Relaxed structures: YLiO2

In YLiO2, every Y atom was replaced by Sc or In. Each began in the structure of YLiO2, and the atoms and the lattice relaxed within its symmetry.

YLiO2 (P63/mmc), unstable to distortion according to a learned potential, relaxed in LDA (GPAW):
{"group": "P6_3/mmc", "cell": {"a": 3.416, "c": 11.421}, "sites": [["Li", "2c", "1/3", "2/3", 0.25], ["O", "4f", "1/3", "2/3", 0.0946], ["Y", "2a", 0, 0, 0]]}

YLiO2 (P63/mmc), unstable to distortion according to a learned potential, relaxed in SCAN (GPAW):
{"group": "P6_3/mmc", "cell": {"a": 3.465, "c": 11.546}, "sites": [["Li", "2c", "1/3", "2/3", 0.25], ["O", "4f", "1/3", "2/3", 0.0949], ["Y", "2a", 0, 0, 0]]}

YLiO2 (P63/mmc), unstable to distortion according to a learned potential, relaxed in AM05 (SIESTA):
{"group": "P6_3/mmc", "cell": {"a": 3.467, "c": 11.587}, "sites": [["Li", "2c", "1/3", "2/3", 0.25], ["O", "4f", "1/3", "2/3", 0.0947], ["Y", "2a", 0, 0, 0]]}

ScLiO2 (P63/mmc), unstable to distortion according to a learned potential, relaxed in HSE06 (VASP):
{"group": "P6_3/mmc", "cell": {"a": 3.2, "c": 11.278}, "sites": [["Li", "2c", "1/3", "2/3", 0.25], ["O", "4f", "1/3", "2/3", 0.0938], ["Sc", "2a", 0, 0, 0]]}

ScLiO2 (P63/mmc), unstable to distortion according to a learned potential, relaxed in PBEsol (Quantum ESPRESSO):
{"group": "P6_3/mmc", "cell": {"a": 3.178, "c": 11.271}, "sites": [["Li", "2c", "1/3", "2/3", 0.25], ["O", "4f", "1/3", "2/3", 0.0936], ["Sc", "2a", 0, 0, 0]]}

ScLiO2 (P63/mmc), unstable to distortion according to a learned potential, relaxed in r2SCAN (VASP):
{"group": "P6_3/mmc", "cell": {"a": 3.204, "c": 11.318}, "sites": [["Li", "2c", "1/3", "2/3", 0.25], ["O", "4f", "1/3", "2/3", 0.0938], ["Sc", "2a", 0, 0, 0]]}

ScLiO2 (P63/mmc), unstable to distortion according to a learned potential, relaxed in LDA (GPAW):
{"group": "P6_3/mmc", "cell": {"a": 3.146, "c": 11.228}, "sites": [["Li", "2c", "1/3", "2/3", 0.25], ["O", "4f", "1/3", "2/3", 0.0927], ["Sc", "2a", 0, 0, 0]]}

ScLiO2 (P63/mmc), unstable to distortion according to a learned potential, relaxed in SCAN (GPAW):
{"group": "P6_3/mmc", "cell": {"a": 3.192, "c": 11.343}, "sites": [["Li", "2c", "1/3", "2/3", 0.25], ["O", "4f", "1/3", "2/3", 0.093], ["Sc", "2a", 0, 0, 0]]}

ScLiO2 (P63/mmc), unstable to distortion according to a learned potential, relaxed in AM05 (SIESTA):
{"group": "P6_3/mmc", "cell": {"a": 3.19, "c": 11.354}, "sites": [["Li", "2c", "1/3", "2/3", 0.25], ["O", "4f", "1/3", "2/3", 0.0927], ["Sc", "2a", 0, 0, 0]]}

InLiO2 (P63/mmc), unstable to distortion according to a learned potential, relaxed in HSE06 (VASP) (doubtful: two programs disagree under PBEsol):
{"group": "P6_3/mmc", "cell": {"a": 3.287, "c": 11.468}, "sites": [["In", "2a", 0, 0, 0], ["Li", "2c", "1/3", "2/3", 0.25], ["O", "4f", "1/3", "2/3", 0.0961]]}

InLiO2 (P63/mmc), unstable to distortion according to a learned potential, relaxed in PBEsol (Quantum ESPRESSO) (doubtful: two programs disagree under PBEsol):
{"group": "P6_3/mmc", "cell": {"a": 3.278, "c": 11.503}, "sites": [["In", "2a", 0, 0, 0], ["Li", "2c", "1/3", "2/3", 0.25], ["O", "4f", "1/3", "2/3", 0.0962]]}

InLiO2 (P63/mmc), unstable to distortion according to a learned potential, relaxed in LDA (GPAW):
{"group": "P6_3/mmc", "cell": {"a": 3.25, "c": 11.462}, "sites": [["In", "2a", 0, 0, 0], ["Li", "2c", "1/3", "2/3", 0.25], ["O", "4f", "1/3", "2/3", 0.0953]]}

InLiO2 (P63/mmc), unstable to distortion according to a learned potential, relaxed in SCAN (GPAW):
{"group": "P6_3/mmc", "cell": {"a": 3.282, "c": 11.544}, "sites": [["In", "2a", 0, 0, 0], ["Li", "2c", "1/3", "2/3", 0.25], ["O", "4f", "1/3", "2/3", 0.0951]]}

InLiO2 (P63/mmc), unstable to distortion according to a learned potential, relaxed in AM05 (SIESTA):
{"group": "P6_3/mmc", "cell": {"a": 3.316, "c": 11.672}, "sites": [["In", "2a", 0, 0, 0], ["Li", "2c", "1/3", "2/3", 0.25], ["O", "4f", "1/3", "2/3", 0.0958]]}

InLiO2 (P63/mmc), held on the lattice of YLiO2, relaxed in HSE06 (VASP):
{"group": "P6_3/mmc", "cell": {"a": 3.464, "c": 11.483}, "sites": [["In", "2a", 0, 0, 0], ["Li", "2c", "1/3", "2/3", 0.25], ["O", "4f", "1/3", "2/3", 0.0922]]}

InLiO2 (P63/mmc), held on the lattice of YLiO2, relaxed in PBEsol (Quantum ESPRESSO):
{"group": "P6_3/mmc", "cell": {"a": 3.451, "c": 11.479}, "sites": [["In", "2a", 0, 0, 0], ["Li", "2c", "1/3", "2/3", 0.25], ["O", "4f", "1/3", "2/3", 0.0922]]}

InLiO2 (P63/mmc), held on the lattice of YLiO2, relaxed in r2SCAN (VASP):
{"group": "P6_3/mmc", "cell": {"a": 3.473, "c": 11.521}, "sites": [["In", "2a", 0, 0, 0], ["Li", "2c", "1/3", "2/3", 0.25], ["O", "4f", "1/3", "2/3", 0.0921]]}

InLiO2 (P63/mmc), held on the lattice of YLiO2, relaxed in LDA (GPAW):
{"group": "P6_3/mmc", "cell": {"a": 3.416, "c": 11.421}, "sites": [["In", "2a", 0, 0, 0], ["Li", "2c", "1/3", "2/3", 0.25], ["O", "4f", "1/3", "2/3", 0.0913]]}

InLiO2 (P63/mmc), held on the lattice of YLiO2, relaxed in SCAN (GPAW):
{"group": "P6_3/mmc", "cell": {"a": 3.465, "c": 11.545}, "sites": [["In", "2a", 0, 0, 0], ["Li", "2c", "1/3", "2/3", 0.25], ["O", "4f", "1/3", "2/3", 0.0912]]}

InLiO2 (P63/mmc), held on the lattice of YLiO2, relaxed in AM05 (SIESTA):
{"group": "P6_3/mmc", "cell": {"a": 3.467, "c": 11.588}, "sites": [["In", "2a", 0, 0, 0], ["Li", "2c", "1/3", "2/3", 0.25], ["O", "4f", "1/3", "2/3", 0.0923]]}
